Relaxed structures: NbRu2Al

In NbRu2Al, every Al atom was replaced by Ti, Mn or Ir. Each began in the structure of NbRu2Al, and the atoms and the lattice relaxed within its symmetry.

NbRu2Al (Fm-3m), relaxed in PW91 (GPAW):
{"group": "Fm-3m", "cell": {"a": 6.184}, "sites": [["Al", "4a", 0, 0, 0], ["Nb", "4b", 0, 0, 0.5], ["Ru", "8c", 0.25, 0.25, 0.25]]}

NbRu2Al (Fm-3m), relaxed in rSCAN (GPAW):
{"group": "Fm-3m", "cell": {"a": 6.152}, "sites": [["Al", "4a", 0, 0, 0], ["Nb", "4b", 0, 0, 0.5], ["Ru", "8c", 0.25, 0.25, 0.25]]}

NbRu2Ti (Fm-3m), relaxed in PBE (VASP):
{"group": "Fm-3m", "cell": {"a": 6.257}, "sites": [["Nb", "4b", 0, 0, 0.5], ["Ru", "8c", 0.25, 0.25, 0.25], ["Ti", "4a", 0, 0, 0]]}

NbRu2Ti (Fm-3m), relaxed in PW91 (GPAW):
{"group": "Fm-3m", "cell": {"a": 6.255}, "sites": [["Nb", "4b", 0, 0, 0.5], ["Ru", "8c", 0.25, 0.25, 0.25], ["Ti", "4a", 0, 0, 0]]}

NbRu2Ti (Fm-3m), relaxed in rSCAN (GPAW):
{"group": "Fm-3m", "cell": {"a": 6.227}, "sites": [["Nb", "4b", 0, 0, 0.5], ["Ru", "8c", 0.25, 0.25, 0.25], ["Ti", "4a", 0, 0, 0]]}

NbRu2Mn (Fm-3m), spin-polarized, relaxed in PBE (VASP):
{"group": "Fm-3m", "cell": {"a": 6.193}, "sites": [["Mn", "4a", 0, 0, 0], ["Nb", "4b", 0, 0, 0.5], ["Ru", "8c", 0.25, 0.25, 0.25]]}

NbRu2Mn (Fm-3m), spin-polarized, relaxed in PW91 (GPAW):
{"group": "Fm-3m", "cell": {"a": 6.193}, "sites": [["Mn", "4a", 0, 0, 0], ["Nb", "4b", 0, 0, 0.5], ["Ru", "8c", 0.25, 0.25, 0.25]]}

NbRu2Mn (Fm-3m), spin-polarized, relaxed in rSCAN (GPAW):
{"group": "Fm-3m", "cell": {"a": 6.179}, "sites": [["Mn", "4a", 0, 0, 0], ["Nb", "4b", 0, 0, 0.5], ["Ru", "8c", 0.25, 0.25, 0.25]]}

NbRu2Ir (Fm-3m), unstable to distortion according to a learned potential, relaxed in PW91 (GPAW):
{"group": "Fm-3m", "cell": {"a": 6.242}, "sites": [["Ir", "4a", 0, 0, 0], ["Nb", "4b", 0, 0, 0.5], ["Ru", "8c", 0.25, 0.25, 0.25]]}

NbRu2Ir (Fm-3m), unstable to distortion according to a learned potential, relaxed in rSCAN (GPAW):
{"group": "Fm-3m", "cell": {"a": 6.206}, "sites": [["Ir", "4a", 0, 0, 0], ["Nb", "4b", 0, 0, 0.5], ["Ru", "8c", 0.25, 0.25, 0.25]]}

NbRu2Ir (Fm-3m), unstable to distortion according to a learned potential, relaxed in RPBE (SIESTA):
{"group": "Fm-3m", "cell": {"a": 6.282}, "sites": [["Ir", "4a", 0, 0, 0], ["Nb", "4b", 0, 0, 0.5], ["Ru", "8c", 0.25, 0.25, 0.25]]}

NbRu2Ir (Fm-3m), held on the lattice of NbRu2Al, relaxed in PBE (VASP):
{"group": "Fm-3m", "cell": {"a": 6.184}, "sites": [["Ir", "4a", 0, 0, 0], ["Nb", "4b", 0, 0, 0.5], ["Ru", "8c", 0.25, 0.25, 0.25]]}

NbRu2Ir (Fm-3m), held on the lattice of NbRu2Al, relaxed in PW91 (GPAW):
{"group": "Fm-3m", "cell": {"a": 6.184}, "sites": [["Ir", "4a", 0, 0, 0], ["Nb", "4b", 0, 0, 0.5], ["Ru", "8c", 0.25, 0.25, 0.25]]}

NbRu2Ir (Fm-3m), held on the lattice of NbRu2Al, relaxed in rSCAN (GPAW):
{"group": "Fm-3m", "cell": {"a": 6.152}, "sites": [["Ir", "4a", 0, 0, 0], ["Nb", "4b", 0, 0, 0.5], ["Ru", "8c", 0.25, 0.25, 0.25]]}
